Relaxed structures: Ti2TaSn

Biaxial strain was applied to Ti2TaSn in the (001) plane. Positive strain is tensile. The atoms and the rest of the lattice relaxed, so that the only stress is the imposed one.

Ti2TaSn (P42/mmc), relaxed in r2SCAN+SOC:
{"group": "P4_2/mmc", "cell": {"a": 5.225, "c": 5.303}, "sites": [["Sn", "2c", 0, 0.5, 0], ["Ta", "2f", 0.5, 0.5, 0.25], ["Ti", "4j", 0, 0.253, 0.5]]}

Ti2TaSn (P42/mmc), relaxed in HSE06:
{"group": "P4_2/mmc", "cell": {"a": 5.227, "c": 5.279}, "sites": [["Sn", "2c", 0, 0.5, 0], ["Ta", "2f", 0.5, 0.5, 0.25], ["Ti", "4j", 0, 0.2511, 0.5]]}

Ti2TaSn (P42/mmc), -2% biaxial strain in the (001) plane, relaxed in r2SCAN:
{"group": "P4_2/mmc", "cell": {"a": 5.127, "c": 5.365}, "sites": [["Sn", "2c", 0, 0.5, 0], ["Ta", "2f", 0.5, 0.5, 0.25], ["Ti", "4j", 0, 0.2554, 0.5]]}

Ti2TaSn (P42/mmc), -2% biaxial strain in the (001) plane, relaxed in PBEsol:
{"group": "P4_2/mmc", "cell": {"a": 5.083, "c": 5.33}, "sites": [["Sn", "2c", 0, 0.5, 0], ["Ta", "2f", 0.5, 0.5, 0.25], ["Ti", "4j", 0, 0.2558, 0.5]]}

Ti2TaSn (P42/mmc), -2% biaxial strain in the (001) plane, relaxed in r2SCAN+SOC:
{"group": "P4_2/mmc", "cell": {"a": 5.12, "c": 5.378}, "sites": [["Sn", "2c", 0, 0.5, 0], ["Ta", "2f", 0.5, 0.5, 0.25], ["Ti", "4j", 0, 0.2559, 0.5]]}

Ti2TaSn (P42/mmc), -2% biaxial strain in the (001) plane, relaxed in HSE06:
{"group": "P4_2/mmc", "cell": {"a": 5.121, "c": 5.374}, "sites": [["Sn", "2c", 0, 0.5, 0], ["Ta", "2f", 0.5, 0.5, 0.25], ["Ti", "4j", 0, 0.2555, 0.5]]}

Ti2TaSn (P42/mmc), -1% biaxial strain in the (001) plane, relaxed in r2SCAN:
{"group": "P4_2/mmc", "cell": {"a": 5.18, "c": 5.326}, "sites": [["Sn", "2c", 0, 0.5, 0], ["Ta", "2f", 0.5, 0.5, 0.25], ["Ti", "4j", 0, 0.254, 0.5]]}

Ti2TaSn (P42/mmc), -1% biaxial strain in the (001) plane, relaxed in PBEsol:
{"group": "P4_2/mmc", "cell": {"a": 5.134, "c": 5.29}, "sites": [["Sn", "2c", 0, 0.5, 0], ["Ta", "2f", 0.5, 0.5, 0.25], ["Ti", "4j", 0, 0.2543, 0.5]]}

Ti2TaSn (P42/mmc), -1% biaxial strain in the (001) plane, relaxed in r2SCAN+SOC:
{"group": "P4_2/mmc", "cell": {"a": 5.172, "c": 5.339}, "sites": [["Sn", "2c", 0, 0.5, 0], ["Ta", "2f", 0.5, 0.5, 0.25], ["Ti", "4j", 0, 0.2544, 0.5]]}

Ti2TaSn (P42/mmc), -1% biaxial strain in the (001) plane, relaxed in HSE06:
{"group": "P4_2/mmc", "cell": {"a": 5.173, "c": 5.322}, "sites": [["Sn", "2c", 0, 0.5, 0], ["Ta", "2f", 0.5, 0.5, 0.25], ["Ti", "4j", 0, 0.2531, 0.5]]}

Ti2TaSn (P42/mmc), +1% biaxial strain in the (001) plane, relaxed in r2SCAN:
{"group": "P4_2/mmc", "cell": {"a": 5.284, "c": 5.253}, "sites": [["Sn", "2c", 0, 0.5, 0], ["Ta", "2f", 0.5, 0.5, 0.25], ["Ti", "4j", 0, 0.2509, 0.5]]}

Ti2TaSn (P42/mmc), +1% biaxial strain in the (001) plane, relaxed in PBEsol:
{"group": "P4_2/mmc", "cell": {"a": 5.238, "c": 5.218}, "sites": [["Sn", "2c", 0, 0.5, 0], ["Ta", "2f", 0.5, 0.5, 0.25], ["Ti", "4j", 0, 0.2512, 0.5]]}

Ti2TaSn (P42/mmc), +1% biaxial strain in the (001) plane, relaxed in r2SCAN+SOC:
{"group": "P4_2/mmc", "cell": {"a": 5.277, "c": 5.267}, "sites": [["Sn", "2c", 0, 0.5, 0], ["Ta", "2f", 0.5, 0.5, 0.25], ["Ti", "4j", 0, 0.2515, 0.5]]}

Ti2TaSn (P42/mmc), +1% biaxial strain in the (001) plane, relaxed in HSE06:
{"group": "P4_2/mmc", "cell": {"a": 5.278, "c": 5.236}, "sites": [["Sn", "2c", 0, 0.5, 0], ["Ta", "2f", 0.5, 0.5, 0.25], ["Ti", "4j", 0, 0.249, 0.5]]}

Ti2TaSn (P42/mmc), +2% biaxial strain in the (001) plane, relaxed in r2SCAN:
{"group": "P4_2/mmc", "cell": {"a": 5.337, "c": 5.217}, "sites": [["Sn", "2c", 0, 0.5, 0], ["Ta", "2f", 0.5, 0.5, 0.25], ["Ti", "4j", 0, 0.249, 0.5]]}

Ti2TaSn (P42/mmc), +2% biaxial strain in the (001) plane, relaxed in PBEsol:
{"group": "P4_2/mmc", "cell": {"a": 5.29, "c": 5.183}, "sites": [["Sn", "2c", 0, 0.5, 0], ["Ta", "2f", 0.5, 0.5, 0.25], ["Ti", "4j", 0, 0.2494, 0.5]]}

Ti2TaSn (P42/mmc), +2% biaxial strain in the (001) plane, relaxed in r2SCAN+SOC:
{"group": "P4_2/mmc", "cell": {"a": 5.329, "c": 5.232}, "sites": [["Sn", "2c", 0, 0.5, 0], ["Ta", "2f", 0.5, 0.5, 0.25], ["Ti", "4j", 0, 0.2497, 0.5]]}

Ti2TaSn (P42/mmc), +2% biaxial strain in the (001) plane, relaxed in HSE06:
{"group": "P4_2/mmc", "cell": {"a": 5.33, "c": 5.178}, "sites": [["Sn", "2c", 0, 0.5, 0], ["Ta", "2f", 0.5, 0.5, 0.25], ["Ti", "4j", 0, 0.2454, 0.5]]}

Ti2TaSn (P42/mmc), +2% biaxial strain in the (001) plane, other dimensions held, relaxed in r2SCAN:
{"group": "P4_2/mmc", "cell": {"a": 5.337, "c": 5.289}, "sites": [["Sn", "2c", 0, 0.5, 0], ["Ta", "2f", 0.5, 0.5, 0.25], ["Ti", "4j", 0, 0.2507, 0.5]]}

Ti2TaSn (P42/mmc), +2% biaxial strain in the (001) plane, other dimensions held, relaxed in PBEsol:
{"group": "P4_2/mmc", "cell": {"a": 5.29, "c": 5.253}, "sites": [["Sn", "2c", 0, 0.5, 0], ["Ta", "2f", 0.5, 0.5, 0.25], ["Ti", "4j", 0, 0.2511, 0.5]]}

Ti2TaSn (P42/mmc), +2% biaxial strain in the (001) plane, other dimensions held, relaxed in r2SCAN+SOC:
{"group": "P4_2/mmc", "cell": {"a": 5.329, "c": 5.302}, "sites": [["Sn", "2c", 0, 0.5, 0], ["Ta", "2f", 0.5, 0.5, 0.25], ["Ti", "4j", 0, 0.2513, 0.5]]}

Ti2TaSn (P42/mmc), +2% biaxial strain in the (001) plane, other dimensions held, relaxed in HSE06:
{"group": "P4_2/mmc", "cell": {"a": 5.33, "c": 5.281}, "sites": [["Sn", "2c", 0, 0.5, 0], ["Ta", "2f", 0.5, 0.5, 0.25], ["Ti", "4j", 0, 0.2483, 0.5]]}
